Relaxed structures: AgCuIn

Hydrostatic pressure was applied to AgCuIn. The atoms and the lattice relaxed at each pressure.

AgCuIn (P-6m2), unstable to distortion according to a learned potential, relaxed in PBEsol (VASP):
{"group": "P-6m2", "cell": {"a": 4.572, "c": 11.046}, "sites": [["Ag", "1c", "1/3", "2/3", 0], ["Ag", "1d", "1/3", "2/3", 0.5], ["Ag", "2g", 0, 0, 0.1356], ["Cu", "2g", 0, 0, 0.3814], ["Cu", "2i", "2/3", "1/3", 0.254], ["In", "1e", "2/3", "1/3", 0], ["In", "1f", "2/3", "1/3", 0.5], ["In", "2h", "1/3", "2/3", 0.2546]]}

AgCuIn (P-6m2), at 3 GPa, relaxed in r2SCAN (VASP):
{"group": "P-6m2", "cell": {"a": 4.567, "c": 11.041}, "sites": [["Ag", "1c", "1/3", "2/3", 0], ["Ag", "1d", "1/3", "2/3", 0.5], ["Ag", "2g", 0, 0, 0.136], ["Cu", "2g", 0, 0, 0.3815], ["Cu", "2i", "2/3", "1/3", 0.2549], ["In", "1e", "2/3", "1/3", 0], ["In", "1f", "2/3", "1/3", 0.5], ["In", "2h", "1/3", "2/3", 0.2549]]}

AgCuIn (P-6m2), at 3 GPa, relaxed in PBEsol (VASP):
{"group": "P-6m2", "cell": {"a": 4.533, "c": 10.942}, "sites": [["Ag", "1c", "1/3", "2/3", 0], ["Ag", "1d", "1/3", "2/3", 0.5], ["Ag", "2g", 0, 0, 0.1352], ["Cu", "2g", 0, 0, 0.3811], ["Cu", "2i", "2/3", "1/3", 0.254], ["In", "1e", "2/3", "1/3", 0], ["In", "1f", "2/3", "1/3", 0.5], ["In", "2h", "1/3", "2/3", 0.2545]]}

AgCuIn (P-6m2), at 6 GPa, relaxed in r2SCAN (VASP):
{"group": "P-6m2", "cell": {"a": 4.531, "c": 10.943}, "sites": [["Ag", "1c", "1/3", "2/3", 0], ["Ag", "1d", "1/3", "2/3", 0.5], ["Ag", "2g", 0, 0, 0.1356], ["Cu", "2g", 0, 0, 0.381], ["Cu", "2i", "2/3", "1/3", 0.2546], ["In", "1e", "2/3", "1/3", 0], ["In", "1f", "2/3", "1/3", 0.5], ["In", "2h", "1/3", "2/3", 0.2549]]}

AgCuIn (P-6m2), at 6 GPa, relaxed in PBEsol (VASP):
{"group": "P-6m2", "cell": {"a": 4.499, "c": 10.851}, "sites": [["Ag", "1c", "1/3", "2/3", 0], ["Ag", "1d", "1/3", "2/3", 0.5], ["Ag", "2g", 0, 0, 0.135], ["Cu", "2g", 0, 0, 0.3809], ["Cu", "2i", "2/3", "1/3", 0.254], ["In", "1e", "2/3", "1/3", 0], ["In", "1f", "2/3", "1/3", 0.5], ["In", "2h", "1/3", "2/3", 0.2546]]}

AgCuIn (P-6m2), at 9 GPa, relaxed in r2SCAN (VASP):
{"group": "P-6m2", "cell": {"a": 4.499, "c": 10.857}, "sites": [["Ag", "1c", "1/3", "2/3", 0], ["Ag", "1d", "1/3", "2/3", 0.5], ["Ag", "2g", 0, 0, 0.1353], ["Cu", "2g", 0, 0, 0.3808], ["Cu", "2i", "2/3", "1/3", 0.2543], ["In", "1e", "2/3", "1/3", 0], ["In", "1f", "2/3", "1/3", 0.5], ["In", "2h", "1/3", "2/3", 0.2549]]}

AgCuIn (P-6m2), at 9 GPa, relaxed in PBEsol (VASP):
{"group": "P-6m2", "cell": {"a": 4.468, "c": 10.771}, "sites": [["Ag", "1c", "1/3", "2/3", 0], ["Ag", "1d", "1/3", "2/3", 0.5], ["Ag", "2g", 0, 0, 0.1348], ["Cu", "2g", 0, 0, 0.3807], ["Cu", "2i", "2/3", "1/3", 0.254], ["In", "1e", "2/3", "1/3", 0], ["In", "1f", "2/3", "1/3", 0.5], ["In", "2h", "1/3", "2/3", 0.2545]]}
